Relaxed structures: CaGeO3

In CaGeO3, one Ca atom in 8 was replaced by Na, Sc or Sr. All runs used one cell of 40 atoms, in which the atoms and the lattice relaxed.

CaGeO3 (Pnma), relaxed in r2SCAN+D3(BJ)+SOC:
{"group": "Pnma", "cell": {"a": 5.268, "b": 7.426, "c": 5.245}, "sites": [["Ca", "4c", 0.0349, 0.25, 0.5069], ["Ge", "4a", 0, 0, 0], ["O", "4c", 0.0114, 0.75, 0.9323], ["O", "8d", 0.2144, 0.5351, 0.2864]]}

CaGeO3 (Pnma), relaxed in HISS:
{"group": "Pnma", "cell": {"a": 5.247, "b": 7.399, "c": 5.227}, "sites": [["Ca", "4c", 0.0316, 0.25, 0.5061], ["Ge", "4a", 0, 0, 0], ["O", "4c", 0.0107, 0.75, 0.9366], ["O", "8d", 0.2165, 0.5329, 0.2842]]}

Na substituting for Ca in CaGeO3 (Pnma), 1 in 8, relaxed in r2SCAN:
40
Lattice="-5.277 0 -5.2633 5.2704 0 -5.2567 0.0033 -7.4459 5.26" pbc="T T T"
Ca -0.172 -1.868 -7.86
O 1.137 -3.474 -6.755
O 1.159 -0.293 -6.733
O -1.492 -3.492 -6.402
O -1.505 -0.249 -6.392
O 3.782 -0.231 -6.399
O -0.04 -5.584 -5.604
Ca -2.799 -1.868 -5.289
Ca 2.475 -1.855 -5.286
Ge 0.001 -7.434 -5.238
Ge 0.001 -3.735 -5.238
O 0.035 -1.858 -4.928
O 1.524 -3.921 -4.154
O -1.153 -7.204 -3.773
O -1.153 -3.965 -3.773
O -2.576 -1.863 -2.956
O 2.698 -1.86 -2.953
Na 0.136 -5.584 -2.653
Ge -2.625 -7.434 -2.629
Ge 2.607 -7.43 -2.629
Ge -2.625 -3.735 -2.629
Ge 2.607 -3.739 -2.629
Ca -0.169 -1.855 -2.6
O -2.745 -5.584 -2.293
O 2.608 -5.584 -2.295
O 1.162 -3.43 -1.473
O 1.14 -0.249 -1.495
O -1.501 -3.474 -1.132
O -0.052 -5.584 -0.323
Ge 0.002 -7.431 -0.022
Ca -2.478 -5.584 0.031
Ca 2.81 -5.584 0.042
Ge 0.002 -3.738 -0.022
O 0.038 -1.864 0.332
O -3.747 -7.247 1.103
O 1.494 -7.208 1.136
O 1.494 -3.961 1.136
O -1.143 -7.204 1.49
O -1.143 -3.964 1.49
Ca 0.143 -5.584 2.598

Na substituting for Ca in CaGeO3 (Pnma), 1 in 8, relaxed in PBEsol:
40
Lattice="-5.2944 0 -5.2647 5.2877 0 -5.2581 0.0033 -7.4551 5.2614" pbc="T T T"
Ca -0.206 -1.874 -7.852
O 1.124 -3.458 -6.776
O 1.149 -0.324 -6.751
O -1.512 -3.47 -6.386
O -1.522 -0.274 -6.378
O 3.779 -0.258 -6.382
O -0.06 -5.591 -5.636
Ca -2.839 -1.868 -5.299
Ca 2.452 -1.859 -5.296
Ge 0.001 -7.444 -5.239
Ge 0.001 -3.739 -5.239
O 0.055 -1.86 -4.897
O 1.551 -3.946 -4.18
O -1.141 -7.192 -3.757
O -1.141 -3.99 -3.757
O -2.57 -1.865 -2.989
O 2.721 -1.862 -2.985
Na 0.152 -5.591 -2.656
Ge -2.636 -7.445 -2.63
Ge 2.613 -7.438 -2.63
Ge -2.636 -3.737 -2.63
Ge 2.613 -3.745 -2.63
Ca -0.202 -1.853 -2.591
O -2.766 -5.591 -2.262
O 2.6 -5.591 -2.26
O 1.152 -3.403 -1.49
O 1.127 -0.27 -1.515
O -1.519 -3.453 -1.117
O -0.075 -5.591 -0.351
Ge 0.003 -7.441 -0.021
Ca -2.453 -5.591 0.039
Ge 0.003 -3.742 -0.021
Ca 2.854 -5.591 0.052
O 0.058 -1.868 0.365
O -3.737 -7.236 1.078
O 1.515 -7.189 1.117
O 1.515 -3.994 1.117
O -1.132 -7.192 1.51
O -1.132 -3.991 1.51
Ca 0.173 -5.591 2.589

Na substituting for Ca in CaGeO3 (Pnma), 1 in 8, relaxed in r2SCAN+D3(BJ)+SOC:
40
Lattice="-5.2599 0 -5.2476 5.2523 0 -5.2399 0.0038 -7.4233 5.2438" pbc="T T T"
Ca -0.171 -1.862 -7.837
O 1.131 -3.462 -6.734
O 1.153 -0.293 -6.713
O -1.489 -3.483 -6.381
O -1.502 -0.247 -6.371
O 3.767 -0.229 -6.377
O -0.037 -5.568 -5.587
Ca -2.79 -1.862 -5.273
Ca 2.466 -1.85 -5.27
Ge 0 -7.411 -5.221
Ge 0 -3.724 -5.221
O 0.031 -1.853 -4.913
O 1.519 -3.909 -4.141
O -1.147 -7.179 -3.759
O -1.147 -3.956 -3.759
O -2.567 -1.857 -2.948
O 2.689 -1.854 -2.944
Ge -2.617 -7.412 -2.621
Ge 2.598 -7.407 -2.62
Na 0.138 -5.568 -2.646
Ge -2.617 -3.724 -2.621
Ge 2.598 -3.728 -2.62
Ca -0.167 -1.849 -2.593
O -2.737 -5.568 -2.285
O 2.596 -5.568 -2.287
O 1.157 -3.418 -1.47
O 1.135 -0.249 -1.491
O -1.498 -3.464 -1.127
O -0.048 -5.568 -0.326
Ge 0.001 -7.408 -0.022
Ca -2.47 -5.568 0.031
Ca 2.8 -5.568 0.042
Ge 0.001 -3.727 -0.022
O 0.034 -1.859 0.331
O -3.734 -7.226 1.098
O 1.49 -7.187 1.132
O 1.49 -3.948 1.132
O -1.138 -7.181 1.486
O -1.138 -3.954 1.486
Ca 0.142 -5.568 2.591

Na substituting for Ca in CaGeO3 (Pnma), 1 in 8, relaxed in HSE06:
40
Lattice="-5.2744 0 -5.2564 5.2671 0 -5.2491 0.0036 -7.4431 5.2527" pbc="T T T"
Ca -0.17 -1.867 -7.849
O 1.135 -3.479 -6.747
O 1.156 -0.286 -6.726
O -1.492 -3.495 -6.392
O -1.504 -0.243 -6.383
O 3.779 -0.227 -6.389
O -0.043 -5.582 -5.588
Ca -2.793 -1.868 -5.281
Ca 2.477 -1.854 -5.277
Ge 0.001 -7.431 -5.232
Ge 0.001 -3.733 -5.232
O 0.038 -1.857 -4.929
O 1.523 -3.915 -4.149
O -1.154 -7.214 -3.77
O -1.154 -3.95 -3.77
O -2.574 -1.862 -2.946
O 2.697 -1.86 -2.942
Ge -2.625 -7.433 -2.625
Ge 2.606 -7.426 -2.626
Na 0.123 -5.582 -2.645
Ge -2.625 -3.732 -2.625
Ge 2.606 -3.738 -2.626
Ca -0.166 -1.855 -2.596
O -2.739 -5.582 -2.298
O 2.606 -5.582 -2.298
O 1.16 -3.436 -1.474
O 1.139 -0.242 -1.494
O -1.501 -3.478 -1.13
O -0.054 -5.582 -0.307
Ge 0.001 -7.43 -0.02
Ca -2.481 -5.582 0.028
Ca 2.807 -5.582 0.042
Ge 0.001 -3.735 -0.02
O 0.041 -1.864 0.323
O -3.744 -7.25 1.1
O 1.495 -7.21 1.133
O 1.495 -3.955 1.133
O -1.141 -7.207 1.49
O -1.141 -3.958 1.49
Ca 0.142 -5.582 2.594

Sc substituting for Ca in CaGeO3 (Pnma), 1 in 8, relaxed in r2SCAN:
40
Lattice="-5.3327 0 -5.2469 5.3497 0 -5.264 -0.0085 -7.4627 5.2555" pbc="T T T"
Ca -0.193 -1.874 -7.836
O 1.157 -3.449 -6.752
O 1.119 -0.252 -6.809
O 3.802 -0.252 -6.353
O -1.539 -3.479 -6.345
O -1.545 -0.305 -6.344
O -0.078 -5.597 -5.653
Ge 0.01 -7.448 -5.258
Ge 0.01 -3.746 -5.258
Ca -2.895 -1.884 -5.31
Ca 2.447 -1.847 -5.318
Ge -0.001 -0.007 -5.278
O 0.079 -1.887 -4.874
O 1.484 -4.111 -4.081
O -1.056 -7.079 -3.652
O -1.056 -4.115 -3.652
O -2.572 -1.868 -3.018
O 2.769 -1.864 -3.027
Sc 0.359 -5.597 -2.722
Ge -2.654 -7.447 -2.605
Ge -2.654 -3.747 -2.605
Ge 2.694 -3.719 -2.631
Ca -0.202 -1.857 -2.581
Ge -2.647 -0.012 -2.623
O -2.779 -5.597 -2.233
O 2.485 -5.597 -2.247
O 1.111 -3.48 -1.554
O 1.149 -0.283 -1.496
O -1.554 -3.426 -1.088
O -0.068 -5.597 -0.567
Ca -2.446 -5.597 0.036
Ge -0.01 -3.724 -0.022
Ca 2.89 -5.597 0.057
O 0.071 -1.844 0.381
O 1.533 -7.186 1.098
O 1.533 -4.009 1.098
O -3.866 -7.083 1.183
O -1.144 -7.142 1.5
O -1.144 -4.052 1.5
Ca 0.24 -5.597 2.583

Sc substituting for Ca in CaGeO3 (Pnma), 1 in 8, relaxed in PBEsol:
40
Lattice="-5.3473 0 -5.2436 5.3636 0 -5.26 -0.0082 -7.4654 5.2518" pbc="T T T"
Ca -0.216 -1.873 -7.824
O 1.15 -3.428 -6.76
O 1.108 -0.263 -6.82
O -1.554 -3.459 -6.328
O -1.562 -0.325 -6.324
O 3.801 -0.273 -6.336
O -0.098 -5.599 -5.679
Ge 0.01 -7.45 -5.254
Ge 0.01 -3.748 -5.254
Ca -2.925 -1.891 -5.314
Ca 2.431 -1.842 -5.322
Ge -0.002 -0.006 -5.274
O 0.098 -1.887 -4.845
O 1.493 -4.14 -4.085
O -1.047 -7.066 -3.638
O -1.047 -4.132 -3.638
O 2.79 -1.865 -3.052
O -2.565 -1.868 -3.043
Sc 0.371 -5.599 -2.722
Ge -2.661 -7.45 -2.603
Ge -2.661 -3.748 -2.603
Ge 2.702 -3.721 -2.63
Ca -0.224 -1.86 -2.572
Ge -2.653 -0.011 -2.622
O -2.798 -5.599 -2.204
O 2.479 -5.599 -2.221
O 1.1 -3.47 -1.569
O 1.142 -0.304 -1.508
O -1.57 -3.408 -1.073
O -0.082 -5.599 -0.591
Ca -2.431 -5.599 0.045
Ge -0.01 -3.726 -0.022
Ca 2.919 -5.599 0.062
O 0.089 -1.846 0.407
O 1.55 -7.169 1.085
O 1.55 -4.03 1.085
O -3.871 -7.058 1.175
O -1.134 -7.125 1.511
O -1.134 -4.073 1.511
Ca 0.263 -5.599 2.572

Sc substituting for Ca in CaGeO3 (Pnma), 1 in 8, relaxed in r2SCAN+D3(BJ)+SOC:
40
Lattice="-5.3155 0 -5.2311 5.3316 0 -5.2473 -0.0081 -7.4401 5.2392" pbc="T T T"
Ca -0.193 -1.868 -7.812
O 1.114 -0.251 -6.79
O 1.151 -3.438 -6.733
O -1.536 -3.468 -6.324
O -1.542 -0.304 -6.323
O 3.788 -0.252 -6.332
O -0.077 -5.58 -5.636
Ca -2.886 -1.877 -5.293
Ca 2.438 -1.843 -5.301
Ge -0.002 -0.007 -5.26
Ge 0.009 -7.426 -5.242
Ge 0.009 -3.734 -5.242
O 0.076 -1.881 -4.858
O 1.481 -4.096 -4.071
O -1.051 -7.057 -3.64
O -1.051 -4.103 -3.64
O -2.566 -1.862 -3.01
O 2.758 -1.858 -3.018
Sc 0.355 -5.58 -2.712
Ge -2.646 -7.425 -2.598
Ge -2.646 -3.735 -2.598
Ge 2.685 -3.708 -2.623
Ca -0.201 -1.852 -2.573
Ge -2.638 -0.012 -2.615
O -2.767 -5.58 -2.226
O 2.48 -5.58 -2.24
O 1.106 -3.469 -1.55
O 1.143 -0.282 -1.494
O -1.55 -3.416 -1.084
O -0.066 -5.58 -0.565
Ca -2.439 -5.58 0.035
Ge -0.01 -3.713 -0.021
Ca 2.88 -5.58 0.056
O 0.068 -1.839 0.381
O 1.53 -7.164 1.094
O 1.53 -3.996 1.094
O -3.85 -7.064 1.177
O -1.138 -7.12 1.497
O -1.138 -4.04 1.497
Ca 0.239 -5.58 2.576

Sr substituting for Ca in CaGeO3 (Pnma), 1 in 8, relaxed in r2SCAN:
40
Lattice="-5.2946 0 -5.2869 5.2911 0 -5.2834 0.0017 -7.4729 5.2852" pbc="T T T"
Ca -0.176 -1.863 -7.896
O 1.139 -3.483 -6.794
O 1.16 -0.262 -6.77
O -1.491 -3.458 -6.44
O 3.801 -0.278 -6.438
O -1.49 -0.241 -6.438
O -0.075 -5.605 -5.625
Ge -0.002 -3.727 -5.299
Ca -2.804 -1.868 -5.311
Ca 2.489 -1.868 -5.309
Ge 0.004 -0.01 -5.268
O 0.073 -1.863 -4.939
O 1.512 -3.975 -4.162
O -1.19 -7.286 -3.833
O -1.19 -3.923 -3.833
O -2.606 -1.866 -2.983
O 2.686 -1.87 -2.981
Sr 0.106 -5.605 -2.655
Ge -2.663 -3.725 -2.649
Ge 2.651 -3.73 -2.64
Ca -0.174 -1.874 -2.611
Ge -2.641 -0.006 -2.642
Ge 2.63 -0.012 -2.647
O -2.689 -5.605 -2.307
O 2.648 -5.605 -2.294
O 1.162 -3.474 -1.484
O 1.141 -0.253 -1.509
O -1.488 -3.495 -1.153
O -0.06 -5.605 -0.246
Ca -2.473 -5.605 0.037
Ca 2.809 -5.605 0.032
Ge 0.005 -3.727 0.018
Ge 0 -0.01 -0.014
O 0.075 -1.873 0.346
O -3.779 -7.235 1.122
O 1.498 -7.215 1.148
O 1.498 -3.994 1.148
O -1.144 -7.245 1.508
O -1.144 -3.964 1.508
Ca 0.156 -5.605 2.597

Sr substituting for Ca in CaGeO3 (Pnma), 1 in 8, relaxed in PBEsol:
40
Lattice="-5.3115 0 -5.2867 5.3077 0 -5.2829 0.0019 -7.479 5.2848" pbc="T T T"
Ca -0.212 -1.864 -7.887
O 1.124 -3.459 -6.814
O 1.144 -0.291 -6.789
O -1.515 -3.436 -6.42
O -1.512 -0.267 -6.419
O 3.794 -0.303 -6.418
O -0.089 -5.609 -5.66
Ge -0.002 -3.731 -5.299
Ca -2.846 -1.868 -5.321
Ca 2.463 -1.871 -5.319
Ge 0.003 -0.011 -5.267
O 0.09 -1.865 -4.903
O 1.536 -4.001 -4.182
O -1.176 -7.265 -3.815
O -1.176 -3.954 -3.815
O -2.594 -1.867 -3.018
O 2.715 -1.872 -3.016
Sr 0.134 -5.609 -2.66
Ge -2.671 -3.728 -2.649
Ge 2.658 -3.734 -2.64
Ca -0.211 -1.875 -2.602
Ge -2.652 -0.006 -2.641
Ge 2.639 -0.012 -2.647
O -2.707 -5.609 -2.271
O 2.637 -5.609 -2.259
O 1.145 -3.449 -1.504
O 1.126 -0.28 -1.529
O -1.51 -3.472 -1.134
O -0.077 -5.609 -0.276
Ca -2.447 -5.609 0.048
Ca 2.852 -5.609 0.041
Ge 0.005 -3.729 0.018
Ge 0 -0.009 -0.014
O 0.091 -1.874 0.381
O -3.772 -7.217 1.101
O 1.521 -7.195 1.129
O 1.521 -4.024 1.129
O -1.13 -7.223 1.529
O -1.13 -3.996 1.529
Ca 0.192 -5.609 2.587

Sr substituting for Ca in CaGeO3 (Pnma), 1 in 8, relaxed in r2SCAN+D3(BJ)+SOC:
40
Lattice="-5.2763 0 -5.2705 5.2736 0 -5.2677 0.0014 -7.4501 5.2691" pbc="T T T"
Ca -0.174 -1.857 -7.872
O 1.135 -3.473 -6.774
O 1.155 -0.262 -6.749
O -1.487 -3.448 -6.42
O 3.788 -0.277 -6.418
O -1.485 -0.241 -6.418
O -0.072 -5.588 -5.608
Ge -0.001 -3.716 -5.283
Ca -2.793 -1.863 -5.294
Ca 2.482 -1.862 -5.293
Ge 0.004 -0.01 -5.252
O 0.072 -1.858 -4.924
O 1.508 -3.963 -4.149
O -1.185 -7.265 -3.821
O -1.185 -3.911 -3.821
O -2.6 -1.86 -2.974
O 2.675 -1.865 -2.973
Sr 0.105 -5.588 -2.647
Ge -2.653 -3.714 -2.64
Ge 2.642 -3.719 -2.632
Ca -0.173 -1.868 -2.603
Ge -2.633 -0.006 -2.633
Ge 2.621 -0.011 -2.639
O -2.678 -5.588 -2.299
O 2.641 -5.588 -2.287
O 1.157 -3.464 -1.48
O 1.136 -0.252 -1.505
O -1.484 -3.484 -1.149
O -0.058 -5.588 -0.246
Ca -2.465 -5.588 0.037
Ca 2.799 -5.588 0.032
Ge 0.006 -3.715 0.017
Ge 0 -0.009 -0.014
O 0.073 -1.867 0.345
O -3.765 -7.212 1.118
O 1.494 -7.193 1.144
O 1.494 -3.982 1.144
O -1.14 -7.223 1.504
O -1.14 -3.952 1.504
Ca 0.155 -5.588 2.589

Sr substituting for Ca in CaGeO3 (Pnma), 1 in 8, relaxed in HISS:
40
Lattice="-5.2556 0 -5.2507 5.2531 0 -5.2481 0.0012 -7.422 5.2494" pbc="T T T"
Ca -0.155 -1.851 -7.847
O 1.143 -3.48 -6.735
O 1.162 -0.239 -6.713
O -1.47 -3.452 -6.407
O 3.785 -0.259 -6.406
O -1.468 -0.224 -6.406
O -0.07 -5.567 -5.562
Ge -0.001 -3.702 -5.262
Ca -2.766 -1.857 -5.27
Ca 2.489 -1.854 -5.268
Ge 0.004 -0.008 -5.234
O 0.068 -1.85 -4.93
O 1.489 -3.934 -4.119
O -1.188 -7.253 -3.815
O -1.188 -3.88 -3.815
O -2.596 -1.853 -2.939
O 2.658 -1.858 -2.938
Sr 0.092 -5.567 -2.637
Ge -2.642 -3.7 -2.63
Ge 2.632 -3.705 -2.622
Ca -0.154 -1.86 -2.597
Ge -2.622 -0.006 -2.624
Ge 2.613 -0.011 -2.629
O -2.663 -5.567 -2.315
O 2.633 -5.567 -2.302
O 1.163 -3.472 -1.464
O 1.144 -0.231 -1.486
O -1.467 -3.487 -1.156
O -0.056 -5.567 -0.229
Ca -2.473 -5.567 0.032
Ca 2.771 -5.567 0.027
Ge 0.005 -3.703 0.016
Ge 0 -0.009 -0.012
O 0.069 -1.861 0.319
O -3.764 -7.199 1.129
O 1.477 -7.183 1.152
O 1.477 -3.95 1.152
O -1.147 -7.214 1.485
O -1.147 -3.919 1.485
Ca 0.137 -5.567 2.584

Sr substituting for Ca in CaGeO3 (Pnma), 1 in 8, relaxed in HSE06:
40
Lattice="-5.2907 0 -5.2793 5.2873 0 -5.2759 0.0017 -7.4647 5.2776" pbc="T T T"
Ca -0.174 -1.861 -7.885
O 1.14 -3.483 -6.783
O 1.159 -0.258 -6.76
O -1.49 -3.458 -6.431
O 3.799 -0.275 -6.429
O -1.488 -0.24 -6.43
O -0.076 -5.599 -5.613
Ge -0.002 -3.723 -5.291
Ca -2.8 -1.867 -5.303
Ca 2.489 -1.865 -5.301
Ge 0.004 -0.009 -5.261
O 0.075 -1.861 -4.935
O 1.509 -3.969 -4.154
O -1.188 -7.279 -3.826
O -1.188 -3.918 -3.826
O -2.603 -1.864 -2.976
O 2.686 -1.868 -2.974
Sr 0.106 -5.599 -2.652
Ge -2.66 -3.721 -2.645
Ge 2.649 -3.726 -2.636
Ca -0.173 -1.871 -2.607
Ge -2.64 -0.006 -2.638
Ge 2.629 -0.011 -2.643
O -2.688 -5.599 -2.306
O 2.642 -5.599 -2.294
O 1.161 -3.475 -1.482
O 1.141 -0.25 -1.505
O -1.486 -3.493 -1.152
O -0.063 -5.599 -0.247
Ca -2.473 -5.599 0.037
Ca 2.806 -5.599 0.032
Ge 0.005 -3.723 0.017
Ge 0 -0.009 -0.013
O 0.077 -1.871 0.342
O -3.778 -7.228 1.122
O 1.497 -7.209 1.147
O 1.497 -3.988 1.147
O -1.144 -7.239 1.505
O -1.144 -3.958 1.505
Ca 0.154 -5.599 2.594
